Crystal record: NiAg3In2 (P-3m1)

NiAg3In2 was built from NiCu3In2 (P-3m1; itself made from Cu2In by substitution) by replacing Cu by Ag.

How was it computed?
Structure relaxed by r2SCAN in a DFT program. Relaxed separately: the hybrid HSE06, PBEsol and the machine-learned potential PET-OMat-S.

Computing times, on virtual CPUs of a shared AMD EPYC server
Method | k-points | One run
r2SCAN | 10×10×7 | 54 s on 1 CPU
PBEsol | 10×10×7 | 36 s on 1 CPU
r2SCAN (second run) | 10×10×7 | 24 s on 1 CPU
HISS | 8×8×6 | 45 s on 6 CPUs
HSE06 | 8×8×6 | 42 s on 6 CPUs
PET-OMat-S | n/a | under 1 s on 1 CPU
One run is the wall time to compute the 6-atom cell from scratch, at fixed geometry with those k-points, plus any analysis of its bands, orbitals and charges, which differs between methods.

The properties listed below are for a state with no moment on Ni. HSE06 tends to make a metal's bands too wide and its moments too large, so a GGA is often nearer to measurement. The density of states is a broadened average over interpolated bands, and can be 20% or more from the value at the Fermi level itself.

What does the calculation predict?
Property | r2SCAN | HSE06 | PBEsol | PET-OMat-S
Formation energy (eV/atom) | 0.014 | −0.031 | −0.007 | 0.008
Volume per atom (Å³) | 17.39 | 17.59 | 16.94 | 17.87
Bulk modulus (GPa) | n/a | n/a | 113 | 90
Density of states at E_F (states/eV per atom) | 0.32 | 0.27 | 0.33 | n/a
Highest phonon at Γ (cm⁻¹) | 158 | 158 | 165 | 151

It has no band gap in r2SCAN, and the states at the Fermi level are mainly In p and Ni d. It has none in HISS or HSE06 either.

What is known of its stability?
At 0 K, r2SCAN finds no imaginary vibration at the zone centre, though PET-OMat-S finds a vibration that is very soft or unstable.

Where are the atoms?
The crystal is trigonal (P-3m1). Its primitive cell in POSCAR format:
NiAg3In2
1.0
2.2801 0 3.9493
-4.5602 0 0
0 -5.7928 0
Ni Ag In
1 3 2
Direct
0 0 0.5
0 0 0
0.6667 0.3333 0.1606
0.3333 0.6667 0.8394
0.6667 0.3333 0.6562
0.3333 0.6667 0.3438